Tetragonal YLuCuO2 from first principles

This crystal was derived from Y2AuO2 (I4/mmm) by replacing Au by Ag, then replacing 50% of the Y by Lu in an ordered pattern, then replacing Ag by Cu.

The geometry is from r2SCAN (our DFT code, 500 eV cutoff) under symmetry constraints. Values from PBEsol (our DFT code), the machine-learned potential MACE-MPA-0 and optPBE-vdW (VASP) follow a separate relaxation.

Computing times, on virtual CPUs of a shared AMD EPYC server
Method | k-points | One run
r2SCAN (our DFT code) | 11×11×11 | 70 s on 1 CPU
PBEsol (our DFT code) | 11×11×11 | 49 s on 1 CPU
optPBE-vdW (VASP) | 11×11×11 | not given
r2SCAN (our DFT code, second run) | 11×11×11 | 49 s on 1 CPU
HSE06 (our DFT code) | 9×9×9 | 39 s on 8 CPUs
MACE-MPA-0 | n/a | under 1 s on 1 CPU
One run is the wall time to compute the 5-atom cell from scratch, at fixed geometry with those k-points, plus any analysis of its bands, orbitals and charges, which differs between methods.

optPBE-vdW is a nonlocal van der Waals functional whose exchange was fitted to molecular dimers. The density of states is a broadened average over interpolated bands, and can be 20% or more from the value at the Fermi level itself.

The crystal is tetragonal (I4mm). Its primitive cell in JSON:
{"lattice_angstrom": [[-3.8225, 0.0, 0.0], [0.0, 3.8225, 0.0], [1.9113, -1.9113, -5.8085]], "species": ["O", "O", "Lu", "Y", "Cu"], "fractional": [[0.7473, 0.2473, 0.4947], [0.2473, 0.7473, 0.4947], [0.6573, 0.6573, 0.3147], [0.3443, 0.3443, 0.6885], [0.0037, 0.0037, 0.0075]]}

At 0 K, r2SCAN finds no imaginary vibration at the zone centre, though MACE-MPA-0 finds almost no stiffness against one strain.

Property | r2SCAN | PBEsol | MACE-MPA-0 | optPBE-vdW
Formation energy (eV/atom) | −2.492 | −2.321 | −2.353 | −2.499
Volume per atom (Å³) | 16.97 | 16.56 | 17.98 | 17.40
Bulk modulus (GPa) | n/a | 85 | n/a | n/a
Density of states at E_F (states/eV per atom) | 0.19 | 0.21 | n/a | 0.23
Shear modulus (GPa) | n/a | 31 | n/a | n/a
Highest phonon at Γ (cm⁻¹) | 557 | 553 | 492 | n/a

It has no band gap in r2SCAN. It has none in HSE06 either.